Relaxed structures: CuAlCOCl4

In CuAlCOCl4, a fraction x of the Cu atoms was replaced by Ag. Every composition used one cell of 16 atoms with 2 of these sites, and the atoms and the lattice relaxed.

CuAlCOCl4 (P-1), relaxed in r2SCAN+D3(BJ) (our DFT code):
{"group": "P-1", "cell": {"a": 6.692, "b": 6.909, "c": 8.486, "alpha": 85.51, "beta": 69.88, "gamma": 86.72}, "sites": [["Al", "2i", 0.2137, 0.2495, 0.7623], ["C", "2i", 0.2922, 0.2619, 0.2273], ["Cl", "2i", 0.0722, 0.7443, 0.015], ["Cl", "2i", 0.1829, 0.0172, 0.6154], ["Cl", "2i", 0.2069, 0.5142, 0.6103], ["Cl", "2i", 0.495, 0.2163, 0.821], ["Cu", "2i", 0.0256, 0.2434, 0.2255], ["O", "2i", 0.4544, 0.2806, 0.2368]]}

CuAlCOCl4 (P-1), relaxed in HSE06+D3(BJ) (our DFT code):
{"group": "P-1", "cell": {"a": 6.693, "b": 6.932, "c": 8.496, "alpha": 84.42, "beta": 69.91, "gamma": 85.74}, "sites": [["Al", "2i", 0.2125, 0.2503, 0.7591], ["C", "2i", 0.2949, 0.2651, 0.2232], ["Cl", "2i", 0.0728, 0.7428, 0.0198], ["Cl", "2i", 0.1827, 0.0218, 0.6137], ["Cl", "2i", 0.2076, 0.5166, 0.6069], ["Cl", "2i", 0.4927, 0.2106, 0.8198], ["Cu", "2i", 0.0226, 0.2391, 0.2235], ["O", "2i", 0.4545, 0.29, 0.2315]]}

CuAlCOCl4 (P-1), relaxed in LDA (CP2K):
{"group": "P-1", "cell": {"a": 6.51, "b": 6.764, "c": 8.217, "alpha": 83.56, "beta": 69.96, "gamma": 85.09}, "sites": [["Al", "2i", 0.2157, 0.2477, 0.7601], ["C", "2i", 0.2929, 0.2669, 0.2231], ["Cl", "2i", 0.081, 0.7412, 0.0153], ["Cl", "2i", 0.1816, 0.0208, 0.6071], ["Cl", "2i", 0.2147, 0.5222, 0.5997], ["Cl", "2i", 0.4978, 0.8002, 0.1764], ["Cu", "2i", 0.0197, 0.2433, 0.2283], ["O", "2i", 0.4582, 0.2973, 0.2324]]}

CuAgAl2C2O2Cl8 (P1), relaxed in rVV10 (our DFT code):
16
Lattice="-0.7994 -0.1444 -6.9768 -6.8111 -0.064 -0.147 -2.9179 7.886 -1.2867" pbc="T T T"
Cl -7.376 2.928 -7.367
Cu -9.449 5.938 -6.5
C -7.649 6.046 -6.18
Cl -4.579 1.274 -5.965
O -6.555 6.087 -5.857
Al -6.612 1.828 -5.645
Cl -1.074 0.107 -5.16
Cl -3.569 4.586 -4.5
Cl -6.896 3.166 -3.971
Cl -9.23 7.472 -3.171
O -4.305 1.682 -2.653
Al -3.76 5.839 -2.732
Cl -5.785 6.409 -2.417
C -3.226 1.639 -2.306
Ag -1.2 1.666 -1.866
Cl -2.962 4.753 -0.993

CuAgAl2C2O2Cl8 (P1), relaxed in HSE06+D3(BJ) (our DFT code):
16
Lattice="-0.7829 -0.1668 -6.959 -6.8408 -0.0558 -0.1276 -2.9373 7.9057 -1.2494" pbc="T T T"
Cl -7.409 2.89 -7.301
Cu -9.537 5.953 -6.439
C -7.712 6.044 -6.132
Cl -4.636 1.257 -5.908
O -6.631 6.07 -5.832
Al -6.65 1.803 -5.603
Cl -1.059 0.093 -5.155
Cl -3.57 4.626 -4.457
Cl -6.927 3.117 -3.94
Cl -9.268 7.49 -3.13
Al -3.747 5.865 -2.708
O -4.272 1.721 -2.577
Cl -5.749 6.442 -2.398
C -3.199 1.66 -2.271
Ag -1.153 1.64 -1.848
Cl -2.969 4.793 -0.99

CuAgAl2C2O2Cl8 (P1), relaxed in LDA (CP2K):
16
Lattice="-0.7056 -0.1885 -6.7747 -6.6622 -0.0654 -0.0677 -2.8381 7.6362 -1.1633" pbc="T T T"
Cl -7.127 2.809 -7.125
Cu -9.224 5.682 -6.097
C -7.451 5.799 -5.869
Cl -4.387 1.148 -5.718
O -6.347 5.829 -5.583
Al -6.394 1.694 -5.44
Cl -1.018 0.027 -5.031
Cl -3.478 4.424 -4.311
Cl -6.679 3.037 -3.796
Cl -8.992 7.265 -2.948
Al -3.666 5.67 -2.563
O -4.182 1.657 -2.412
Cl -5.666 6.208 -2.237
C -3.084 1.59 -2.126
Ag -1.11 1.639 -1.907
Cl -2.843 4.581 -0.883

AgAlCOCl4 (P-1), relaxed in rVV10 (our DFT code):
{"group": "P-1", "cell": {"a": 6.893, "b": 7.068, "c": 8.479, "alpha": 78.89, "beta": 71.63, "gamma": 80.47}, "sites": [["Ag", "2i", 0.0573, 0.2256, 0.2251], ["Al", "2i", 0.2168, 0.252, 0.7371], ["C", "2i", 0.3518, 0.2871, 0.2057], ["Cl", "2i", 0.0655, 0.7336, 0.052], ["Cl", "2i", 0.1978, 0.0298, 0.5967], ["Cl", "2i", 0.2197, 0.5276, 0.5729], ["Cl", "2i", 0.4851, 0.1814, 0.8207], ["O", "2i", 0.4978, 0.6626, 0.7998]]}

AgAlCOCl4 (P-1), relaxed in HSE06+D3(BJ) (our DFT code):
{"group": "P-1", "cell": {"a": 6.911, "b": 7.07, "c": 8.521, "alpha": 79.23, "beta": 71.24, "gamma": 80.62}, "sites": [["Ag", "2i", 0.0507, 0.2236, 0.2201], ["Al", "2i", 0.2126, 0.2531, 0.7389], ["C", "2i", 0.344, 0.2857, 0.209], ["Cl", "2i", 0.0662, 0.7332, 0.0517], ["Cl", "2i", 0.193, 0.0344, 0.5999], ["Cl", "2i", 0.2162, 0.5258, 0.5798], ["Cl", "2i", 0.476, 0.1834, 0.8216], ["O", "2i", 0.4925, 0.3318, 0.2057]]}

AgAlCOCl4 (P-1), relaxed in LDA (CP2K):
{"group": "P-1", "cell": {"a": 6.734, "b": 6.856, "c": 8.202, "alpha": 80.74, "beta": 71.53, "gamma": 82.34}, "sites": [["Ag", "2i", 0.0495, 0.2438, 0.2271], ["Al", "2i", 0.2192, 0.247, 0.7426], ["C", "2i", 0.346, 0.2733, 0.2139], ["Cl", "2i", 0.0684, 0.7361, 0.0439], ["Cl", "2i", 0.199, 0.0204, 0.5962], ["Cl", "2i", 0.2224, 0.5219, 0.5754], ["Cl", "2i", 0.49, 0.1888, 0.8242], ["O", "2i", 0.4955, 0.687, 0.7862]]}
